Relaxed structures: Al2TaNbO8

One point defect at a time was put into Al2TaNbO8: O vacancy (site 4 of 8); O vacancy (site 8 of 8); Al vacancy (site 1 of 2). The perfect cell has 36 atoms. Its lattice was held, and the atoms relaxed.

A neutral O vacancy (site 4 of 8) in Al2TaNbO8 (Cm), 36-atom cell, relaxed in PBEsol:
35
Lattice="1.9696 -3.7747 -6.1544 -4.107 1.8873 -6.1536 6.0766 5.662 -0.0007" pbc="T T T"
O -0.831 -0.016 -11.039
Nb -1.349 -1.888 -10.879
O 1.296 -0.023 -9.391
O 1.358 3.792 -9.397
O 4.497 3.756 -9.085
Ta 1.148 -0.001 -7.587
Ta 1.155 3.773 -7.589
O 0.627 -1.888 -7.406
O 0.646 1.889 -7.441
Al -1.32 1.888 -7.251
Al 4.753 3.79 -7.263
Al 4.772 -0.014 -7.234
O -0.944 0.002 -7.051
O 2.941 -0.003 -6.996
O -3.159 1.898 -6.965
O 5.164 1.884 -6.996
O -0.935 3.776 -7.044
O 2.932 3.768 -6.976
O 1.012 0.025 -5.342
O 4.893 -0.014 -5.273
O -1.189 1.886 -5.327
O 1.012 3.745 -5.328
O 4.891 3.79 -5.283
Al -0.831 0.017 -5.05
Al 5.284 1.894 -5.051
Al -0.83 3.751 -5.049
O 3.325 1.887 -4.886
O 3.277 5.678 -4.897
Nb 2.79 0.002 -4.715
Nb 2.794 3.775 -4.709
O -0.66 0.007 -3.233
O 2.623 0.007 -2.929
O 2.664 3.787 -2.918
Ta 5.249 5.664 -1.424
O 4.764 3.774 -1.229

A neutral O vacancy (site 8 of 8) in Al2TaNbO8 (Cm), 36-atom cell, relaxed in PBEsol:
35
Lattice="1.9696 -3.7747 -6.1544 -4.107 1.8873 -6.1536 6.0766 5.662 -0.0007" pbc="T T T"
O -0.811 0.01 -11.064
Nb -1.293 -1.886 -10.859
O 1.277 -0.002 -9.39
O 1.306 3.759 -9.388
O 4.681 3.794 -9.063
Ta 1.141 0.002 -7.58
Ta 1.146 3.772 -7.584
O 0.648 -1.881 -7.381
O 0.631 1.888 -7.389
Al 4.76 0.012 -7.253
Al -1.327 1.888 -7.258
Al 4.766 3.763 -7.245
O -0.947 0.017 -7.002
O 2.93 0.001 -7
O -3.13 1.882 -7.009
O 5.127 1.887 -7.047
O -0.948 3.761 -7.014
O 2.934 3.78 -6.998
O 7.092 1.876 -5.381
O 0.995 0.026 -5.322
O 4.89 0.011 -5.291
O 0.994 3.758 -5.325
O 4.891 3.761 -5.281
Al 5.265 1.883 -5.052
Al -0.845 -0.051 -5.039
Al -0.847 3.824 -5.049
O 3.303 1.887 -4.911
O 3.3 5.652 -4.892
Nb 2.783 0.003 -4.72
Nb 2.781 3.771 -4.715
O -0.685 0.019 -3.233
O 2.654 0.001 -2.931
O 2.637 3.756 -2.927
Ta 5.258 5.665 -1.418
O 4.741 3.769 -1.266

A neutral Al vacancy (site 1 of 2) in Al2TaNbO8 (Cm), 36-atom cell, spin-polarized, relaxed in PBEsol:
35
Lattice="1.9696 -3.7747 -6.1544 -4.107 1.8873 -6.1536 6.0766 5.662 -0.0007" pbc="T T T"
O -0.83 0.015 -11.077
Nb -1.329 -1.894 -10.851
O 1.25 0.021 -9.412
O 1.32 3.771 -9.39
O 4.629 3.749 -9.117
Ta 1.127 -0.031 -7.602
Ta 1.183 3.774 -7.549
O 0.87 -1.889 -7.408
O 0.645 1.907 -7.43
Al 4.725 -0.058 -7.296
Al -1.339 1.945 -7.28
O -0.869 0.126 -6.981
O 2.923 0.05 -6.997
O -3.141 1.829 -7.042
O 5.195 1.758 -6.973
O -0.977 3.776 -7.033
O 2.896 3.775 -6.894
O 7.065 1.865 -5.356
O 0.992 0.017 -5.33
O 4.877 0.001 -5.284
O -1.199 1.893 -5.272
O 0.961 3.781 -5.321
Al -0.849 -0.018 -5.064
Al -0.859 3.776 -5.059
Al 5.243 1.908 -5.043
O 4.931 3.774 -5.018
O 3.31 1.891 -4.91
O 3.3 5.649 -4.917
Nb 2.774 3.774 -4.768
Nb 2.775 0.013 -4.742
O -0.707 -0.016 -3.256
O 2.643 0.026 -2.95
O 2.618 3.76 -2.957
Ta 5.246 5.693 -1.425
O 4.739 3.757 -1.309
